Relaxed structures: Nb5CuAl4

Biaxial strain was applied to Nb5CuAl4 in the (110) plane. Positive strain is tensile. The atoms and the rest of the lattice relaxed, so that the only stress is the imposed one.

Nb5CuAl4 (P4/mmm), relaxed in optPBE-vdW (VASP):
{"group": "P4/mmm", "cell": {"a": 2.826, "c": 20.765}, "sites": [["Al", "2h", 0.5, 0.5, 0.1017], ["Al", "2h", 0.5, 0.5, 0.3065], ["Cu", "1d", 0.5, 0.5, 0.5], ["Nb", "1a", 0, 0, 0], ["Nb", "2g", 0, 0, 0.2036], ["Nb", "2g", 0, 0, 0.4066]]}

Nb5CuAl4 (P4/mmm), -0.8% biaxial strain in the (110) plane, relaxed in r2SCAN (VASP):
{"group": "Cmmm", "cell": {"a": 3.942, "b": 4.023, "c": 20.45}, "sites": [["Al", "4l", 0, 0.5, 0.1019], ["Al", "4l", 0, 0.5, 0.3069], ["Cu", "2c", 0, 0.5, 0.5], ["Nb", "2a", 0, 0, 0], ["Nb", "4k", 0, 0, 0.2038], ["Nb", "4k", 0, 0, 0.4072]]}

Nb5CuAl4 (P4/mmm), -0.8% biaxial strain in the (110) plane, relaxed in PBEsol (VASP):
{"group": "Cmmm", "cell": {"a": 3.918, "b": 4.002, "c": 20.354}, "sites": [["Al", "4l", 0, 0.5, 0.102], ["Al", "4l", 0, 0.5, 0.3072], ["Cu", "2c", 0, 0.5, 0.5], ["Nb", "2a", 0, 0, 0], ["Nb", "4k", 0, 0, 0.2041], ["Nb", "4k", 0, 0, 0.4077]]}

Nb5CuAl4 (P4/mmm), -0.8% biaxial strain in the (110) plane, relaxed in optPBE-vdW (VASP):
{"group": "Cmmm", "cell": {"a": 3.965, "b": 4.048, "c": 20.597}, "sites": [["Al", "4l", 0, 0.5, 0.1018], ["Al", "4l", 0, 0.5, 0.3065], ["Cu", "2c", 0, 0.5, 0.5], ["Nb", "2a", 0, 0, 0], ["Nb", "4k", 0, 0, 0.2036], ["Nb", "4k", 0, 0, 0.4066]]}

Nb5CuAl4 (P4/mmm), +0.8% biaxial strain in the (110) plane, relaxed in r2SCAN (VASP):
{"group": "Cmmm", "cell": {"a": 3.92, "b": 4.005, "c": 20.78}, "sites": [["Al", "4l", 0, 0.5, 0.1019], ["Al", "4l", 0, 0.5, 0.3068], ["Cu", "2c", 0, 0.5, 0.5], ["Nb", "2a", 0, 0, 0], ["Nb", "4k", 0, 0, 0.2038], ["Nb", "4k", 0, 0, 0.4071]]}

Nb5CuAl4 (P4/mmm), +0.8% biaxial strain in the (110) plane, relaxed in PBEsol (VASP):
{"group": "Cmmm", "cell": {"a": 3.895, "b": 3.981, "c": 20.682}, "sites": [["Al", "4l", 0, 0.5, 0.102], ["Al", "4l", 0, 0.5, 0.3071], ["Cu", "2c", 0, 0.5, 0.5], ["Nb", "2a", 0, 0, 0], ["Nb", "4k", 0, 0, 0.204], ["Nb", "4k", 0, 0, 0.4075]]}

Nb5CuAl4 (P4/mmm), +0.8% biaxial strain in the (110) plane, relaxed in optPBE-vdW (VASP):
{"group": "Cmmm", "cell": {"a": 3.943, "b": 4.029, "c": 20.929}, "sites": [["Al", "4l", 0, 0.5, 0.1017], ["Al", "4l", 0, 0.5, 0.3064], ["Cu", "2c", 0, 0.5, 0.5], ["Nb", "2a", 0, 0, 0], ["Nb", "4k", 0, 0, 0.2035], ["Nb", "4k", 0, 0, 0.4064]]}

Nb5CuAl4 (P4/mmm), +1.6% biaxial strain in the (110) plane, relaxed in r2SCAN (VASP):
{"group": "Cmmm", "cell": {"a": 3.869, "b": 4.037, "c": 20.945}, "sites": [["Al", "4l", 0, 0.5, 0.1019], ["Al", "4l", 0, 0.5, 0.3068], ["Cu", "2c", 0, 0.5, 0.5], ["Nb", "2a", 0, 0, 0], ["Nb", "4k", 0, 0, 0.2038], ["Nb", "4k", 0, 0, 0.407]]}

Nb5CuAl4 (P4/mmm), +1.6% biaxial strain in the (110) plane, relaxed in PBEsol (VASP):
{"group": "Cmmm", "cell": {"a": 3.845, "b": 4.012, "c": 20.846}, "sites": [["Al", "4l", 0, 0.5, 0.102], ["Al", "4l", 0, 0.5, 0.307], ["Cu", "2c", 0, 0.5, 0.5], ["Nb", "2a", 0, 0, 0], ["Nb", "4k", 0, 0, 0.204], ["Nb", "4k", 0, 0, 0.4074]]}

Nb5CuAl4 (P4/mmm), +1.6% biaxial strain in the (110) plane, relaxed in optPBE-vdW (VASP):
{"group": "Cmmm", "cell": {"a": 3.893, "b": 4.061, "c": 21.095}, "sites": [["Al", "4l", 0, 0.5, 0.1017], ["Al", "4l", 0, 0.5, 0.3063], ["Cu", "2c", 0, 0.5, 0.5], ["Nb", "2a", 0, 0, 0], ["Nb", "4k", 0, 0, 0.2035], ["Nb", "4k", 0, 0, 0.4063]]}

Nb5CuAl4 (P4/mmm), +1.6% biaxial strain in the (110) plane, other dimensions held, relaxed in r2SCAN (VASP):
{"group": "Cmmm", "cell": {"a": 3.974, "b": 4.037, "c": 20.945}, "sites": [["Al", "4l", 0, 0.5, 0.1019], ["Al", "4l", 0, 0.5, 0.3071], ["Cu", "2c", 0, 0.5, 0.5], ["Nb", "2a", 0, 0, 0], ["Nb", "4k", 0, 0, 0.2039], ["Nb", "4k", 0, 0, 0.4074]]}

Nb5CuAl4 (P4/mmm), +1.6% biaxial strain in the (110) plane, other dimensions held, relaxed in PBEsol (VASP):
{"group": "Cmmm", "cell": {"a": 3.949, "b": 4.012, "c": 20.846}, "sites": [["Al", "4l", 0, 0.5, 0.102], ["Al", "4l", 0, 0.5, 0.3074], ["Cu", "2c", 0, 0.5, 0.5], ["Nb", "2a", 0, 0, 0], ["Nb", "4k", 0, 0, 0.2041], ["Nb", "4k", 0, 0, 0.4079]]}

Nb5CuAl4 (P4/mmm), +1.6% biaxial strain in the (110) plane, other dimensions held, relaxed in optPBE-vdW (VASP):
{"group": "Cmmm", "cell": {"a": 3.997, "b": 4.061, "c": 21.095}, "sites": [["Al", "4l", 0, 0.5, 0.1018], ["Al", "4l", 0, 0.5, 0.3067], ["Cu", "2c", 0, 0.5, 0.5], ["Nb", "2a", 0, 0, 0], ["Nb", "4k", 0, 0, 0.2036], ["Nb", "4k", 0, 0, 0.4067]]}
